Sr3CaHg4O8 (Pm)

Sr3CaHg4O8 was built from SrZnO2 (Pnma) by replacing 25% of the Sr by Ca in an ordered pattern, then replacing Zn by Hg.

How was it computed?
VASP relaxed the cell in r2SCAN, with PBE PAW potentials (O, Ca_sv, Sr_sv, Hg), a 520 eV cutoff, Gaussian smearing of 0.1 eV. That geometry also served for the hybrid HSE06 (VASP). A copy was also relaxed with PBEsol (VASP).

Computing times, on virtual CPUs of a shared Intel Xeon server
Method | k-points | One run
r2SCAN (VASP) | 5×8×3 | not given
r2SCAN (GPAW) | 5×8×3 | 16 min on 8 CPUs
PBEsol (VASP) | 5×8×3 | not given
HSE06 (VASP) | 3×5×2 | not given
One run is the wall time to compute the 16-atom cell from scratch, at fixed geometry with those k-points, plus any analysis of its bands, orbitals and charges, which differs between methods.

A machine-learned potential finds that this structure, once disturbed, distorts and gains at least 91 meV per atom. Spin-orbit coupling is left out of the properties listed below, though the crystal holds Hg.

What does the calculation predict?
Band gap (eV): r2SCAN gives 0.77, HSE06 gives 1.52, PBEsol gives 0.48
Formation energy (eV/atom): r2SCAN gives −1.718, PBEsol gives −1.626
Volume per atom (Å³): r2SCAN gives 15.55, PBEsol gives 15.21
Harmonic-mean electron mass (m_e): r2SCAN gives 0.392, PBEsol gives 0.343

In r2SCAN the gap is direct; the valence edge is mainly O p.

Where are the atoms?
The crystal is monoclinic (Pm). Its primitive cell in fractional coordinates:
a, b, c = 6.206, 3.398, 11.798 Å; α, β, γ = 90°, 89.86°, 90°
O 0.6111 0.25 0.2394
O 0.3984 0.75 0.7532
O 0.882 0.75 0.7357
O 0.1087 0.25 0.2656
O 0.7871 0.25 0.9893
O 0.2139 0.75 0.008
O 0.7071 0.75 0.4975
O 0.3 0.25 0.5151
Hg 0.8806 0.25 0.4025
Hg 0.1145 0.75 0.6011
Hg 0.6177 0.75 0.8938
Hg 0.3863 0.25 0.1014
Ca 0.6075 0.25 0.6436
Sr 0.3856 0.75 0.3573
Sr 0.8858 0.75 0.1456
Sr 0.1139 0.25 0.8511